Computed properties of TlTaF6 (R-3)

The starting structure is a calculated one, made by putting other elements into a structure from the Materials Project or the Crystallography Open Database and relaxing it with the learned potential PET-OMat.

How was it computed?
The geometry is from PBEsol (our DFT code, 420 eV cutoff) under symmetry constraints. Single-point runs followed with the hybrid DD-PBE0 (our DFT code). Values from the hybrid HSE06 (VASP) and TM (VASP) follow a separate relaxation.

Computing times, on virtual CPUs of a shared AMD EPYC server
Method | k-points | One run
PBEsol (our DFT code) | 5×5×5 | 22 s on 1 CPU
r2SCAN (our DFT code) | 5×5×5 | 23 s on 1 CPU
TM (VASP) | 5×5×5 | not given
DD-PBE0 (our DFT code) | 3×3×3 | 49 s on 1 CPU
HSE06 (VASP) | 3×3×3 | not given
One run is the wall time to compute the 8-atom cell from scratch, at fixed geometry with those k-points, plus any analysis of its bands, orbitals and charges, which differs between methods. One run of DD-PBE0 (our DFT code) leaves out the run for its permittivity. Semilocal runs correct the energies, forces and stresses of HSE06 (VASP) for a coarse k-mesh, and a single run's time leaves them out.

The relaxed crystal lies within 0.1 Å of the higher symmetry Fm-3m. In a test of crystals so near a higher symmetry, about one in twenty had stopped over 1 meV per atom short of its minimum. Spin-orbit coupling is left out of the properties listed below, though the crystal holds Tl. TM is Tao and Mo's meta-GGA, which comes from an expansion of the density matrix. TM typically makes a semiconductor's gap 1.0 eV too narrow. DD-PBE0 is a dielectric-dependent global hybrid on PBE, whose share of exact exchange is 1/ε∞. By the cell's electronic permittivity in r2SCAN, 1/ε∞ is 52.1%. The HSE06 k-mesh is coarse, which can put its gap about 0.05 eV off.

Where are the atoms?
The crystal is trigonal, R-3 (No. 148, hexagonal axes), with a = 6.649 Å, c = 16.293 Å. Its sites are F 18f (0.2035, 0.3961, 0.0990); Ta 3b (0, 0, 1/2); Tl 3a (0, 0, 0). Ta has 6 F at 1.91 Å; Tl has 6 F at 2.79 Å.

What does the calculation predict?
Property | Method and value
Band gap (eV) | PBEsol gives 5.15, HSE06 gives 6.44, TM gives 4.63, DD-PBE0 gives 9.06
Formation energy (eV/atom) | PBEsol gives −2.954, HSE06 gives −3.102, TM gives −2.910
Volume per atom (Å³) | PBEsol gives 25.99, HSE06 gives 26.84, TM gives 25.60
Mean static permittivity | PBEsol gives 6.1
Bulk modulus (GPa) | PBEsol gives 13
Mean electronic permittivity | PBEsol gives 1.97
Shear modulus (GPa) | PBEsol gives 4

In PBEsol the gap is direct; the valence edge is mainly Tl s and F p; the conduction edge is mainly Ta d. The machine-learned potential SevenNet-l3i5 has no result, as it relaxes the parent to another structure.

What is known of its stability?
At 0 K, PBEsol finds no imaginary vibration at the zone centre, though r2SCAN in our DFT code finds a vibration that is very soft or unstable.